Computed properties of ZnIn2 (I4/mcm)

The starting structure is that of Al2Cu (I4/mcm), with Cu replaced by Zn and Al replaced by In.

How was it computed?
We optimised the atoms and lattice with plane-wave PBEsol in Quantum ESPRESSO, keeping the symmetry. For comparison we relaxed it with the machine-learned potential PET-OMat-S.

Computing times, on virtual CPUs of a shared server
Method | k-points | One run
PBEsol (Quantum ESPRESSO) | 9×9×9 | 93 s on 8 CPUs
rSCAN (GPAW) | 9×9×9 | not given
PET-OMat-S | n/a | under 1 s on 1 CPU
One run is the wall time to compute the 6-atom cell from scratch, at fixed geometry with those k-points, plus any analysis of its bands, orbitals and charges, which differs between methods.

The density of states is a broadened average over interpolated bands, and can be 20% or more from the value at the Fermi level itself.

Where are the atoms?
The crystal is tetragonal, I4/mcm (No. 140), with a = 7.003 Å, c = 5.261 Å. Its sites are Zn 4a (0, 0, 1/4); In 8h (0.156, 0.344, 0).

What does the calculation predict?
Method | Formation energy (eV/atom) | Density of states within 0.4 eV of E_F (states/eV per atom)
PBEsol | 0.037 | 0.40
PET-OMat-S | 0.019 | n/a

What is known of its stability?
At 0 K, PBEsol in the program GPAW finds no imaginary vibration at the zone centre, though PET-OMat-S finds almost no stiffness against one strain. In PBEsol it is unstable against its elements.